Orthorhombic Pt3AgCu4 from first principles

Pt3AgCu4 was derived from Ni3AgCu4 (Pmm2; itself made from Cu by substitution) by replacing Ni by Pt.

The DFT code relaxed the cell in r2SCAN, with the DFT code's soft PAW datasets, plane waves to 500 eV, Gaussian smearing of 0.1 eV. A copy was also relaxed with the hybrid HSE06, PBEsol and the machine-learned potential SevenNet-l3i5.

Computing times, on virtual CPUs of a shared AMD EPYC server
Method | k-points | One run
r2SCAN | 15×6×8 | 4.2 min on 1 CPU
PBEsol | 15×6×8 | 2.1 min on 1 CPU
HSE03 | 12×5×7 | 78 s on 8 CPUs
HSE06 | 12×5×7 | 81 s on 8 CPUs
SevenNet-l3i5 | n/a | under 1 s on 1 CPU
One run is the wall time to compute the 8-atom cell from scratch, at fixed geometry with those k-points, plus any analysis of its bands, orbitals and charges, which differs between methods.

HSE06 tends to make a metal's bands too wide and its moments too large, so a GGA is often nearer to measurement. The density of states is a broadened average over interpolated bands, and can be 20% or more from the value at the Fermi level itself.

{"space_group": "Pmm2 (No. 25)", "abc_angstrom": [2.717, 7.568, 5.358], "angles": [90, 90, 90], "sites": [["Pt", "1a", 0, 0, 0.9889], ["Pt", "2h", 0.5, 0.2479, 0.2694], ["Cu", "2h", 0.5, 0.2436, 0.7458], ["Cu", "1b", 0, 0.5, 0.4956], ["Cu", "1a", 0, 0, 0.506], ["Ag", "1b", 0, 0.5, 0.979]]}

At 0 K, PBEsol finds no imaginary vibration at the zone centre.

Property | r2SCAN | HSE06 | PBEsol | SevenNet-l3i5
Formation energy (eV/atom) | −0.081 | −0.115 | −0.056 | −0.092
Volume per atom (Å³) | 13.77 | 13.99 | 13.52 | 14.08
Bulk modulus (GPa) | 186 | n/a | 199 | 171
Density of states within 0.4 eV of E_F (states/eV per atom) | 0.48 | 0.34 | 0.54 | n/a
Shear modulus (GPa) | 49 | n/a | 55 | 45
Debye temperature from elasticity (K) | 261 | n/a | 274 | 250

It has no band gap in r2SCAN. It has none in HSE03 or HSE06 either.